Relaxed structures: TiNi3

In TiNi3, every Ni atom was replaced by Pd, Pt or Au. Each began in the structure of TiNi3, and the atoms and the lattice relaxed within its symmetry.

TiNi3 (Pmmn), relaxed in vdW-DF-cx (VASP):
{"group": "Pmmn", "origin": 2, "cell": {"a": 4.062, "b": 5.045, "c": 4.452}, "sites": [["Ni", "2b", 0.25, 0.75, 0.1854], ["Ni", "4e", 0.25, 0.0027, 0.6637], ["Ti", "2a", 0.25, 0.25, 0.1562]]}

TiAu3 (Pmmn), relaxed in PBEsol (GPAW):
{"group": "Pmmn", "origin": 2, "cell": {"a": 4.705, "b": 5.854, "c": 4.84}, "sites": [["Au", "2b", 0.25, 0.75, 0.1544], ["Au", "4e", 0.25, 0.001, 0.6662], ["Ti", "2a", 0.25, 0.25, 0.1609]]}

TiAu3 (Pmmn), relaxed in vdW-DF-cx (VASP):
{"group": "Pmmn", "origin": 2, "cell": {"a": 4.7, "b": 5.85, "c": 4.832}, "sites": [["Au", "2b", 0.25, 0.75, 0.154], ["Au", "4e", 0.25, 0.0009, 0.6659], ["Ti", "2a", 0.25, 0.25, 0.161]]}

TiPt3 (Pmmn), held on the lattice of TiNi3, relaxed in r2SCAN (VASP):
{"group": "Pmmn", "origin": 2, "cell": {"a": 4.069, "b": 5.056, "c": 4.466}, "sites": [["Pt", "2b", 0.25, 0.75, 0.1626], ["Pt", "4e", 0.25, 0.0014, 0.6687], ["Ti", "2a", 0.25, 0.25, 0.1657]]}

TiPt3 (Pmmn), held on the lattice of TiNi3, relaxed in PBEsol (GPAW):
{"group": "Pmmn", "origin": 2, "cell": {"a": 4.056, "b": 5.036, "c": 4.446}, "sites": [["Pt", "2b", 0.25, 0.75, 0.1625], ["Pt", "4e", 0.25, 0.0014, 0.6686], ["Ti", "2a", 0.25, 0.25, 0.1657]]}
